Relaxed structures: TiMoSeTe3

In TiMoSeTe3, one Te atom in 12 (site 1 of 3) was replaced by P, Br or Sb. All runs used one cell of 24 atoms, in which the atoms and the lattice relaxed.

TiMoSeTe3 (P3m1), relaxed in rev-vdW-DF2 (VASP):
{"group": "P3m1", "cell": {"a": 3.536, "c": 13.709}, "sites": [["Mo", "1c", "2/3", "1/3", 0.7396], ["Se", "1b", "1/3", "2/3", 0.6244], ["Te", "1b", "1/3", "2/3", 0.8733], ["Te", "1c", "2/3", "1/3", 0.1191], ["Te", "1c", "2/3", "1/3", 0.3894], ["Ti", "1b", "1/3", "2/3", 0.2543]]}

P substituting for Te (site 1 of 3) in TiMoSeTe3 (P3m1), 1 in 12, relaxed in rev-vdW-DF2 (VASP):
{"group": "P3m1", "cell": {"a": 7.008, "c": 13.739}, "sites": [["Mo", "1a", 0, 0, 0.7392], ["Mo", "3d", 0.5002, 0.0004, 0.7405], ["P", "1a", 0, 0, 0.1471], ["Se", "1b", "1/3", "2/3", 0.6247], ["Se", "3d", 0.3343, 0.1671, 0.6245], ["Te", "1a", 0, 0, 0.3948], ["Te", "1b", "1/3", "2/3", 0.8741], ["Te", "3d", 0.0004, 0.5002, 0.115], ["Te", "3d", 0.3315, 0.1657, 0.8746], ["Te", "3d", 0.5003, 0.0007, 0.387], ["Ti", "1b", "1/3", "2/3", 0.2526], ["Ti", "3d", 0.3232, 0.1616, 0.2476]]}

Br substituting for Te (site 1 of 3) in TiMoSeTe3 (P3m1), 1 in 12, relaxed in rev-vdW-DF2 (VASP):
{"group": "P3m1", "cell": {"a": 7.056, "c": 13.74}, "sites": [["Br", "1a", 0, 0, 0.1334], ["Mo", "1a", 0, 0, 0.7384], ["Mo", "3d", 0.5001, 0.0001, 0.7392], ["Se", "1b", "1/3", "2/3", 0.6238], ["Se", "3d", 0.3338, 0.1669, 0.6237], ["Te", "1a", 0, 0, 0.3881], ["Te", "1b", "1/3", "2/3", 0.8723], ["Te", "3d", 0.3323, 0.1662, 0.8725], ["Te", "3d", 0.5003, 0.0007, 0.3883], ["Te", "3d", 0.5005, 0.0009, 0.1187], ["Ti", "1b", "1/3", "2/3", 0.2563], ["Ti", "3d", 0.3363, 0.1681, 0.2536]]}

Sb substituting for Te (site 1 of 3) in TiMoSeTe3 (P3m1), 1 in 12, relaxed in rev-vdW-DF2 (VASP):
{"group": "P3m1", "cell": {"a": 6.987, "c": 13.91}, "sites": [["Mo", "1a", 0, 0, 0.7391], ["Mo", "3d", 0.0002, 0.5001, 0.7387], ["Sb", "1a", 0, 0, 0.1092], ["Se", "1b", "1/3", "2/3", 0.6241], ["Se", "3d", 0.3332, 0.1666, 0.6242], ["Te", "1a", 0, 0, 0.3924], ["Te", "1b", "1/3", "2/3", 0.8718], ["Te", "3d", 0, 0.5, 0.3908], ["Te", "3d", 0.0005, 0.5003, 0.1191], ["Te", "3d", 0.3337, 0.1668, 0.8717], ["Ti", "1b", "1/3", "2/3", 0.255], ["Ti", "3d", 0.333, 0.1665, 0.2583]]}
